Relaxed structures: MgHf2Pt4Zn

A uniaxial stress strained MgHf2Pt4Zn along [0001]. Positive strain is tensile. Indices refer to the conventional cell of the ordered crystal (R-3m). On the cubic axes of the simpler crystal in which Mg and Zn aren't told apart, [0001] is of the type <111>. The atoms and the rest of the lattice relaxed, so that the only stress is the imposed one.

MgHf2Pt4Zn (R-3m), relaxed in PBEsol:
{"group": "R-3m", "cell": {"a": 4.529, "c": 22.153}, "sites": [["Hf", "6c", 0, 0, 0.2485], ["Mg", "3a", 0, 0, 0], ["Pt", "6c", 0, 0, 0.1245], ["Pt", "6c", 0, 0, 0.3753], ["Zn", "3b", 0, 0, 0.5]]}

MgHf2Pt4Zn (R-3m), relaxed in r2SCAN+SOC:
{"group": "R-3m", "cell": {"a": 4.546, "c": 22.244}, "sites": [["Hf", "6c", 0, 0, 0.2485], ["Mg", "3a", 0, 0, 0], ["Pt", "6c", 0, 0, 0.1244], ["Pt", "6c", 0, 0, 0.3751], ["Zn", "3b", 0, 0, 0.5]]}

MgHf2Pt4Zn (R-3m), relaxed in HSE06:
{"group": "R-3m", "cell": {"a": 4.554, "c": 22.327}, "sites": [["Hf", "6c", 0, 0, 0.2486], ["Mg", "3a", 0, 0, 0], ["Pt", "6c", 0, 0, 0.1247], ["Pt", "6c", 0, 0, 0.3746], ["Zn", "3b", 0, 0, 0.5]]}

MgHf2Pt4Zn (R-3m), -1.2% uniaxial strain along [0001], relaxed in r2SCAN:
{"group": "R-3m", "cell": {"a": 4.57, "c": 21.992}, "sites": [["Hf", "6c", 0, 0, 0.2484], ["Mg", "3a", 0, 0, 0], ["Pt", "6c", 0, 0, 0.1236], ["Pt", "6c", 0, 0, 0.3757], ["Zn", "3b", 0, 0, 0.5]]}

MgHf2Pt4Zn (R-3m), -1.2% uniaxial strain along [0001], relaxed in PBEsol:
{"group": "R-3m", "cell": {"a": 4.547, "c": 21.887}, "sites": [["Hf", "6c", 0, 0, 0.2485], ["Mg", "3a", 0, 0, 0], ["Pt", "6c", 0, 0, 0.1239], ["Pt", "6c", 0, 0, 0.3759], ["Zn", "3b", 0, 0, 0.5]]}

MgHf2Pt4Zn (R-3m), -1.2% uniaxial strain along [0001], relaxed in r2SCAN+SOC:
{"group": "R-3m", "cell": {"a": 4.565, "c": 21.977}, "sites": [["Hf", "6c", 0, 0, 0.2485], ["Mg", "3a", 0, 0, 0], ["Pt", "6c", 0, 0, 0.1237], ["Pt", "6c", 0, 0, 0.3758], ["Zn", "3b", 0, 0, 0.5]]}

MgHf2Pt4Zn (R-3m), -1.2% uniaxial strain along [0001], relaxed in HSE06:
{"group": "R-3m", "cell": {"a": 4.572, "c": 22.06}, "sites": [["Hf", "6c", 0, 0, 0.2486], ["Mg", "3a", 0, 0, 0], ["Pt", "6c", 0, 0, 0.124], ["Pt", "6c", 0, 0, 0.3752], ["Zn", "3b", 0, 0, 0.5]]}

MgHf2Pt4Zn (R-3m), +1.2% uniaxial strain along [0001], relaxed in r2SCAN:
{"group": "R-3m", "cell": {"a": 4.532, "c": 22.526}, "sites": [["Hf", "6c", 0, 0, 0.2485], ["Mg", "3a", 0, 0, 0], ["Pt", "6c", 0, 0, 0.1254], ["Pt", "6c", 0, 0, 0.3739], ["Zn", "3b", 0, 0, 0.5]]}

MgHf2Pt4Zn (R-3m), +1.2% uniaxial strain along [0001], relaxed in PBEsol:
{"group": "R-3m", "cell": {"a": 4.51, "c": 22.419}, "sites": [["Hf", "6c", 0, 0, 0.2485], ["Mg", "3a", 0, 0, 0], ["Pt", "6c", 0, 0, 0.1255], ["Pt", "6c", 0, 0, 0.3743], ["Zn", "3b", 0, 0, 0.5]]}

MgHf2Pt4Zn (R-3m), +1.2% uniaxial strain along [0001], relaxed in r2SCAN+SOC:
{"group": "R-3m", "cell": {"a": 4.527, "c": 22.511}, "sites": [["Hf", "6c", 0, 0, 0.2485], ["Mg", "3a", 0, 0, 0], ["Pt", "6c", 0, 0, 0.1255], ["Pt", "6c", 0, 0, 0.3739], ["Zn", "3b", 0, 0, 0.5]]}

MgHf2Pt4Zn (R-3m), +1.2% uniaxial strain along [0001], relaxed in HSE06:
{"group": "R-3m", "cell": {"a": 4.537, "c": 22.596}, "sites": [["Hf", "6c", 0, 0, 0.2486], ["Mg", "3a", 0, 0, 0], ["Pt", "6c", 0, 0, 0.1254], ["Pt", "6c", 0, 0, 0.3739], ["Zn", "3b", 0, 0, 0.5]]}

MgHf2Pt4Zn (R-3m), +2.4% uniaxial strain along [0001], relaxed in r2SCAN:
{"group": "R-3m", "cell": {"a": 4.511, "c": 22.793}, "sites": [["Hf", "6c", 0, 0, 0.2485], ["Mg", "3a", 0, 0, 0], ["Pt", "6c", 0, 0, 0.1267], ["Pt", "6c", 0, 0, 0.3726], ["Zn", "3b", 0, 0, 0.5]]}

MgHf2Pt4Zn (R-3m), +2.4% uniaxial strain along [0001], relaxed in PBEsol:
{"group": "R-3m", "cell": {"a": 4.49, "c": 22.685}, "sites": [["Hf", "6c", 0, 0, 0.2486], ["Mg", "3a", 0, 0, 0], ["Pt", "6c", 0, 0, 0.1268], ["Pt", "6c", 0, 0, 0.373], ["Zn", "3b", 0, 0, 0.5]]}

MgHf2Pt4Zn (R-3m), +2.4% uniaxial strain along [0001], relaxed in r2SCAN+SOC:
{"group": "R-3m", "cell": {"a": 4.506, "c": 22.778}, "sites": [["Hf", "6c", 0, 0, 0.2486], ["Mg", "3a", 0, 0, 0], ["Pt", "6c", 0, 0, 0.1269], ["Pt", "6c", 0, 0, 0.3725], ["Zn", "3b", 0, 0, 0.5]]}

MgHf2Pt4Zn (R-3m), +2.4% uniaxial strain along [0001], relaxed in HSE06:
{"group": "R-3m", "cell": {"a": 4.519, "c": 22.864}, "sites": [["Hf", "6c", 0, 0, 0.2486], ["Mg", "3a", 0, 0, 0], ["Pt", "6c", 0, 0, 0.1263], ["Pt", "6c", 0, 0, 0.373], ["Zn", "3b", 0, 0, 0.5]]}

MgHf2Pt4Zn (R-3m), +2.4% uniaxial strain along [0001], other dimensions held, relaxed in r2SCAN:
{"group": "R-3m", "cell": {"a": 4.552, "c": 22.793}, "sites": [["Hf", "6c", 0, 0, 0.2485], ["Mg", "3a", 0, 0, 0], ["Pt", "6c", 0, 0, 0.1261], ["Pt", "6c", 0, 0, 0.3732], ["Zn", "3b", 0, 0, 0.5]]}

MgHf2Pt4Zn (R-3m), +2.4% uniaxial strain along [0001], other dimensions held, relaxed in PBEsol:
{"group": "R-3m", "cell": {"a": 4.529, "c": 22.685}, "sites": [["Hf", "6c", 0, 0, 0.2485], ["Mg", "3a", 0, 0, 0], ["Pt", "6c", 0, 0, 0.1263], ["Pt", "6c", 0, 0, 0.3736], ["Zn", "3b", 0, 0, 0.5]]}

MgHf2Pt4Zn (R-3m), +2.4% uniaxial strain along [0001], other dimensions held, relaxed in r2SCAN+SOC:
{"group": "R-3m", "cell": {"a": 4.546, "c": 22.778}, "sites": [["Hf", "6c", 0, 0, 0.2485], ["Mg", "3a", 0, 0, 0], ["Pt", "6c", 0, 0, 0.1263], ["Pt", "6c", 0, 0, 0.3732], ["Zn", "3b", 0, 0, 0.5]]}

MgHf2Pt4Zn (R-3m), +2.4% uniaxial strain along [0001], other dimensions held, relaxed in HSE06:
{"group": "R-3m", "cell": {"a": 4.554, "c": 22.864}, "sites": [["Hf", "6c", 0, 0, 0.2486], ["Mg", "3a", 0, 0, 0], ["Pt", "6c", 0, 0, 0.126], ["Pt", "6c", 0, 0, 0.3734], ["Zn", "3b", 0, 0, 0.5]]}
